Crystal record: Mg4Cu3AuSn4 (P-43m)

This crystal was derived from MgCuSn (F-43m) by replacing 25% of the Cu by Au in an ordered pattern.

VASP relaxed the cell in PBE, with PBE PAW potentials (Mg, Cu, Sn_d, Au), a 500 eV cutoff, Gaussian smearing of 0.1 eV. A copy was also relaxed with the machine-learned potential PET-MAD-S 1.6.

Computing times, on virtual CPUs of a shared server
Method | k-points | One run
PBE (VASP) | 5×5×5 | 5 min on 1 CPU
PET-MAD-S 1.6 | n/a | under 1 s on 1 CPU
One run is the wall time to compute the 12-atom cell from scratch, at fixed geometry with those k-points, plus any analysis of its bands, orbitals and charges, which differs between methods.

The density of states is a broadened average over interpolated bands, and can be 20% or more from the value at the Fermi level itself.

The crystal is cubic (P-43m). Its primitive cell in POSCAR format:
Mg4Cu3AuSn4
1.0
0 0 6.319
6.319 0 0
0 6.319 0
Mg Au Cu Sn
4 1 3 4
Direct
0.2495 0.2495 0.2495
0.2495 0.7505 0.7505
0.7505 0.2495 0.7505
0.7505 0.7505 0.2495
0 0 0
0 0.5 0.5
0.5 0 0.5
0.5 0.5 0
0.7393 0.7393 0.7393
0.7393 0.2607 0.2607
0.2607 0.7393 0.2607
0.2607 0.2607 0.7393

Property | Method and value
Formation energy (eV/atom) | PBE gives −0.246, PET-MAD-S 1.6 gives −0.257
Volume per atom (Å³) | PBE gives 21.03, PET-MAD-S 1.6 gives 20.36
Bulk modulus (GPa) | PET-MAD-S 1.6 gives 69
Density of states within 0.4 eV of E_F (states/eV per atom) | PBE gives 0.35

It has no band gap in PBE.

At 0 K, PET-MAD-S 1.6 finds no imaginary vibration at the zone centre.